Relaxed structures: AgInSe2

Films of AgInSe2 with (100) faces were cut to different thicknesses. Each has the bulk's composition, and bare surfaces. Indices refer to the conventional cell of the ordered crystal (Pna21). On the hexagonal axes of the simpler crystal in which Ag and In aren't told apart, (100) is of the type {10-10}. The in-plane lattice was held at the bulk's, and all atoms relaxed.

AgInSe2 (Pna21), relaxed in r2SCAN+rVV10:
{"group": "Pna2_1", "cell": {"a": 7.328, "b": 8.599, "c": 7.019}, "sites": [["Ag", "4a", 0.0928, 0.1227, 0.9987], ["In", "4a", 0.0768, 0.6258, 0.0046], ["Se", "4a", 0.0718, 0.6261, 0.6337], ["Se", "4a", 0.087, 0.1248, 0.6239]]}

The (100) surface of AgInSe2 (Pna21), 3.7 Å film, relaxed in HSE06:
8
Lattice="8.6873 0 0 0 7.0574 0 0 0 14.3593" pbc="T T F"
Se 3.176 5.98 5.872
Se 1.158 2.374 6.801
In 1.041 6.88 6.851
Ag 4.64 0.569 7.076
Ag 4.047 4.098 7.283
In 7.646 3.351 7.509
Se 7.529 5.903 7.558
Se 5.512 2.451 8.487

The (100) surface of AgInSe2 (Pna21), 3.7 Å film, relaxed in PBEsol:
8
Lattice="8.5421 0 0 0 6.9859 0 0 0 14.3593" pbc="T T F"
Se 3.131 5.871 5.935
In 1.039 6.91 6.894
Se 1.261 2.477 6.955
Ag 4.736 0.385 7.095
Ag 3.806 3.878 7.265
Se 7.281 5.97 7.405
In 7.503 3.417 7.465
Se 5.411 2.378 8.424

The (100) surface of AgInSe2 (Pna21), 3.7 Å film, relaxed in r2SCAN:
8
Lattice="8.6549 0 0 0 7.0501 0 0 0 14.3593" pbc="T T F"
Se 3.163 5.957 5.881
Se 1.217 2.402 6.918
In 1.04 6.896 6.869
Ag 4.638 0.532 7.088
Ag 4.017 4.057 7.271
Se 7.438 5.927 7.441
In 7.615 3.371 7.49
Se 5.491 2.432 8.479

The (100) surface of AgInSe2 (Pna21), 3.7 Å film, relaxed in r2SCAN+rVV10:
8
Lattice="8.6001 0 0 0 7.0188 0 0 0 14.3593" pbc="T T F"
Se 3.143 5.92 5.875
Se 1.231 2.417 6.933
In 1.038 6.882 6.871
Ag 4.639 0.497 7.091
Ag 3.961 4.007 7.269
Se 7.369 5.927 7.426
In 7.562 3.373 7.488
Se 5.457 2.41 8.485

The (100) surface of AgInSe2 (Pna21), 7.3 Å film, relaxed in HSE06:
16
Lattice="8.6873 0 0 0 7.0574 0 0 0 18.0196" pbc="T T F"
Se 3.247 6.411 6.315
Se 7.461 6.03 6.635
Ag 3.524 4.034 7.142
Se 1.205 2.492 7.386
In 7.653 3.666 7.5
In 1.069 6.875 7.519
Se 5.439 2.492 7.984
Ag 5.152 6.664 8.073
Ag 0.809 3.135 9.947
Se 1.095 6.021 10.036
In 3.309 0.137 10.52
In 5.413 3.346 10.501
Se 5.549 6.021 10.634
Ag 7.867 0.505 10.877
Se 3.117 2.501 11.385
Se 7.591 2.882 11.704

The (100) surface of AgInSe2 (Pna21), 7.3 Å film, relaxed in PBEsol:
16
Lattice="8.5421 0 0 0 6.9859 0 0 0 18.0196" pbc="T T F"
Se 3.218 6.344 6.431
Se 7.238 5.979 6.7
Se 1.271 2.494 7.305
Ag 3.513 4.025 7.291
In 0.988 6.836 7.587
In 7.551 3.647 7.671
Se 5.326 2.388 7.962
Ag 5.063 6.559 8.199
Ag 0.792 3.066 9.82
Se 1.055 5.881 10.057
In 3.28 0.154 10.349
In 5.259 3.343 10.432
Ag 7.784 0.532 10.729
Se 5.542 5.987 10.715
Se 2.967 2.486 11.32
Se 7.489 2.851 11.588

The (100) surface of AgInSe2 (Pna21), 7.3 Å film, relaxed in r2SCAN:
16
Lattice="8.6549 0 0 0 7.0501 0 0 0 18.0196" pbc="T T F"
Se 3.238 6.405 6.344
Se 7.378 6.023 6.681
Ag 3.575 4.069 7.237
Se 1.245 2.502 7.321
In 1.031 6.887 7.525
In 7.647 3.672 7.599
Se 5.425 2.451 7.994
Ag 5.08 6.614 8.156
Ag 0.753 3.089 9.863
Se 1.097 5.976 10.025
In 3.32 0.147 10.42
In 5.358 3.362 10.495
Se 5.573 6.027 10.699
Ag 7.903 0.544 10.783
Se 3.051 2.498 11.339
Se 7.566 2.88 11.675

The (100) surface of AgInSe2 (Pna21), 7.3 Å film, relaxed in r2SCAN+rVV10:
16
Lattice="8.6001 0 0 0 7.0188 0 0 0 18.0196" pbc="T T F"
Se 3.234 6.382 6.371
Se 7.315 6.002 6.687
Se 1.245 2.492 7.293
Ag 3.538 4.055 7.287
In 1.019 6.858 7.535
In 7.598 3.661 7.626
Se 5.386 2.422 7.998
Ag 5.065 6.578 8.189
Ag 0.765 3.069 9.831
Se 1.086 5.932 10.021
In 3.298 0.152 10.394
In 5.319 3.349 10.485
Ag 7.838 0.546 10.733
Se 5.545 6.001 10.726
Se 3.015 2.493 11.333
Se 7.534 2.873 11.649

The (100) surface of AgInSe2 (Pna21), 11.0 Å film, relaxed in HSE06:
24
Lattice="8.6873 0 0 0 7.0574 0 0 0 21.6798" pbc="T T F"
Se 3.172 6.38 6.17
Se 7.631 6.088 6.558
Ag 3.645 4.074 7.1
In 7.746 3.723 7.386
Se 1.288 2.545 7.508
In 1.187 6.934 7.625
Ag 5.242 6.702 7.685
Se 5.554 2.504 7.924
Ag 1.086 3.472 10.008
Se 1.052 6.167 10.153
Se 5.477 6.017 10.294
In 5.419 3.39 10.403
In 3.268 6.919 11.276
Se 3.21 2.488 11.386
Se 7.635 2.638 11.527
Ag 7.601 7.001 11.672
Se 3.134 6.033 13.756
Ag 3.445 3.174 13.994
In 7.501 3.405 14.054
Se 7.4 6.074 14.172
In 0.942 0.194 14.294
Ag 5.042 0.545 14.58
Se 1.056 2.559 15.122
Se 5.515 2.851 15.51

The (100) surface of AgInSe2 (Pna21), 11.0 Å film, relaxed in PBEsol:
24
Lattice="8.5421 0 0 0 6.9859 0 0 0 21.6798" pbc="T T F"
Se 3.158 6.297 6.259
Se 7.48 6.046 6.622
Ag 3.684 4.07 7.255
Se 1.405 2.549 7.495
In 7.678 3.712 7.561
In 1.163 6.894 7.707
Ag 5.165 6.596 7.79
Se 5.478 2.398 7.933
Ag 1.004 3.434 9.92
Se 1.006 6.07 10.214
Se 5.48 5.988 10.325
In 5.296 3.353 10.379
In 3.246 6.846 11.301
Se 3.062 2.495 11.355
Se 7.536 2.577 11.466
Ag 7.538 6.927 11.759
Se 3.064 5.891 13.746
Ag 3.377 3.103 13.889
In 7.379 3.401 13.973
In 0.864 0.219 14.119
Se 7.137 6.042 14.185
Ag 4.858 0.577 14.424
Se 1.062 2.553 15.058
Se 5.384 2.804 15.421

The (100) surface of AgInSe2 (Pna21), 11.0 Å film, relaxed in r2SCAN:
24
Lattice="8.6549 0 0 0 7.0501 0 0 0 21.6798" pbc="T T F"
Se 3.162 6.359 6.194
Se 7.571 6.092 6.595
Ag 3.715 4.108 7.195
Se 1.342 2.554 7.454
In 7.75 3.735 7.461
In 1.167 6.947 7.638
Ag 5.183 6.652 7.764
Se 5.559 2.458 7.937
Ag 1.03 3.475 9.921
Se 1.031 6.157 10.167
Se 5.505 6.018 10.341
In 5.391 3.38 10.403
Se 3.15 2.493 11.339
In 3.264 6.905 11.277
Se 7.624 2.632 11.513
Ag 7.625 7 11.759
Se 3.096 5.983 13.743
Ag 3.472 3.127 13.916
In 7.488 3.422 14.042
In 0.905 0.21 14.219
Se 7.312 6.079 14.226
Ag 4.94 0.583 14.484
Se 1.084 2.567 15.085
Se 5.493 2.834 15.486

The (100) surface of AgInSe2 (Pna21), 11.0 Å film, relaxed in r2SCAN+rVV10:
24
Lattice="8.6001 0 0 0 7.0188 0 0 0 21.6798" pbc="T T F"
Se 3.136 6.329 6.225
Se 7.489 6.08 6.615
Ag 3.664 4.09 7.266
Se 1.33 2.545 7.436
In 7.685 3.732 7.491
In 1.137 6.921 7.654
Ag 5.117 6.62 7.829
Se 5.512 2.43 7.958
Ag 1.012 3.465 9.887
Se 1.006 6.126 10.175
In 5.355 3.354 10.414
Se 5.498 5.985 10.369
Se 3.102 2.476 11.311
In 3.245 6.863 11.266
Se 7.594 2.616 11.505
Ag 7.588 6.975 11.793
Se 3.088 5.939 13.721
Ag 3.483 3.111 13.851
In 7.463 3.411 14.026
In 0.915 0.223 14.188
Se 7.27 6.055 14.244
Ag 4.936 0.581 14.414
Se 1.111 2.571 15.065
Se 5.464 2.82 15.455

The (100) surface of AgInSe2 (Pna21), 14.6 Å film, relaxed in HSE06:
32
Lattice="8.6873 0 0 0 7.0574 0 0 0 25.34" pbc="T T F"
Se 3.137 6.388 6.113
Se 7.602 6.102 6.594
Ag 3.606 4.085 7.055
In 7.713 3.728 7.391
Se 1.257 2.55 7.488
In 1.186 6.935 7.616
Ag 5.18 6.714 7.661
Se 5.507 2.519 7.906
Ag 1.053 3.473 9.981
Se 1.065 6.162 10.138
Se 5.361 6.052 10.274
In 5.337 3.438 10.368
Se 3.159 2.529 11.402
In 3.203 6.963 11.38
Ag 7.568 7.036 11.437
Se 7.564 2.654 11.464
Ag 3.224 3.508 13.903
Se 7.503 6.058 13.938
Se 3.22 6.182 13.876
In 7.547 3.434 13.96
In 0.994 6.967 14.972
Se 1.017 2.523 15.066
Se 5.409 2.634 15.202
Ag 5.397 7.001 15.359
Se 1.164 6.047 17.434
Ag 0.836 3.185 17.679
In 5.53 3.407 17.724
In 3.369 0.199 17.949
Se 5.601 6.079 17.852
Ag 7.95 0.556 18.285
Se 3.258 2.573 18.746
Se 7.48 2.859 19.227

The (100) surface of AgInSe2 (Pna21), 14.6 Å film, relaxed in PBEsol:
32
Lattice="8.5421 0 0 0 6.9859 0 0 0 25.34" pbc="T T F"
Se 3.1 6.283 6.192
Se 7.444 6.039 6.696
Ag 3.642 4.07 7.216
Se 1.373 2.54 7.509
In 7.64 3.698 7.614
Ag 5.082 6.608 7.746
In 1.165 6.879 7.72
Se 5.418 2.4 7.948
Ag 0.968 3.427 9.929
Se 1.001 6.061 10.223
Se 5.301 6.032 10.296
In 5.183 3.411 10.365
Se 2.994 2.557 11.434
Se 7.445 2.622 11.42
In 3.143 6.916 11.427
Ag 7.437 0.015 11.469
In 7.414 3.423 13.913
Ag 3.166 3.508 13.871
Se 7.265 6.05 13.906
Se 3.174 6.115 13.92
Se 1.03 2.539 15.044
In 0.912 6.904 14.975
Se 5.272 2.569 15.117
Ag 5.239 6.92 15.411
Se 1.147 5.893 17.392
Ag 0.811 3.115 17.595
In 5.436 3.386 17.62
In 3.369 0.205 17.726
Se 5.644 6.033 17.831
Ag 7.913 0.577 18.124
Se 3.173 2.546 18.644
Se 7.371 2.79 19.148

The (100) surface of AgInSe2 (Pna21), 14.6 Å film, relaxed in r2SCAN:
32
Lattice="8.6549 0 0 0 7.0501 0 0 0 25.34" pbc="T T F"
Se 3.113 6.354 6.12
Se 7.542 6.093 6.655
Ag 3.674 4.113 7.143
Se 1.312 2.549 7.452
In 7.715 3.726 7.491
In 1.173 6.937 7.638
Ag 5.109 6.666 7.714
Se 5.501 2.465 7.929
Ag 1.007 3.466 9.914
Se 1.055 6.144 10.163
Se 5.36 6.059 10.302
In 5.29 3.436 10.37
Se 3.095 2.551 11.401
Se 7.541 2.661 11.445
In 3.192 6.973 11.396
Ag 7.56 0.004 11.452
In 7.52 3.448 13.944
Ag 3.232 3.529 13.888
Se 7.422 6.076 13.939
Se 3.214 6.186 13.895
Se 1.032 2.534 15.038
In 0.962 6.961 14.97
Se 5.383 2.619 15.177
Ag 5.334 6.991 15.426
Se 1.174 5.99 17.411
Ag 0.781 3.141 17.626
In 5.501 3.412 17.702
In 3.388 0.201 17.849
Se 5.64 6.074 17.888
Ag 8.001 0.588 18.197
Se 3.215 2.568 18.685
Se 7.441 2.829 19.22

The (100) surface of AgInSe2 (Pna21), 14.6 Å film, relaxed in r2SCAN+rVV10:
32
Lattice="8.6001 0 0 0 7.0188 0 0 0 25.34" pbc="T T F"
Se 3.099 6.323 6.144
Se 7.477 6.074 6.703
Ag 3.64 4.095 7.204
Se 1.318 2.535 7.455
In 7.667 3.714 7.548
In 1.167 6.904 7.666
Ag 5.047 6.634 7.78
Se 5.462 2.434 7.958
Ag 1.001 3.441 9.905
Se 1.056 6.105 10.182
Se 5.347 6.034 10.335
In 5.244 3.418 10.382
Se 3.054 2.546 11.415
Se 7.502 2.657 11.439
In 3.181 6.946 11.41
Ag 7.539 0.024 11.46
In 7.481 3.437 13.93
Ag 3.239 3.533 13.88
Se 7.354 6.055 13.925
Se 3.202 6.166 13.901
Se 1.047 2.524 15.005
In 0.944 6.928 14.958
Se 5.356 2.595 15.158
Ag 5.301 6.951 15.435
Se 1.162 5.944 17.382
Ag 0.747 3.124 17.56
In 5.467 3.395 17.674
In 3.367 0.205 17.792
Se 5.618 6.044 17.885
Ag 7.94 0.586 18.136
Se 3.177 2.564 18.637
Se 7.399 2.814 19.196
